Relaxed structures: Sr2Ta2O7

In Sr2Ta2O7, every Sr atom was replaced by Cd, Ba or Pb. Each began in the structure of Sr2Ta2O7, and the atoms and the lattice relaxed within its symmetry.

Cd2Ta2O7 (Fd-3m), relaxed in PBE (VASP):
{"group": "Fd-3m", "origin": 2, "cell": {"a": 10.515}, "sites": [["Cd", "16d", 0, 0, 0.5], ["O", "8b", 0.125, 0.125, 0.625], ["O", "48f", 0.0666, 0.375, 0.375], ["Ta", "16c", 0, 0, 0]]}

Pb2Ta2O7 (Fd-3m), relaxed in PBE (VASP):
{"group": "Fd-3m", "origin": 2, "cell": {"a": 10.818}, "sites": [["O", "8b", 0.125, 0.125, 0.625], ["O", "48f", 0.0595, 0.375, 0.375], ["Pb", "16d", 0, 0, 0.5], ["Ta", "16c", 0, 0, 0]]}

Ba2Ta2O7 (Fd-3m), held on the lattice of Sr2Ta2O7, relaxed in PBE (VASP):
{"group": "Fd-3m", "origin": 2, "cell": {"a": 10.737}, "sites": [["Ba", "16d", 0, 0, 0.5], ["O", "8b", 0.125, 0.125, 0.625], ["O", "48f", 0.0592, 0.375, 0.375], ["Ta", "16c", 0, 0, 0]]}
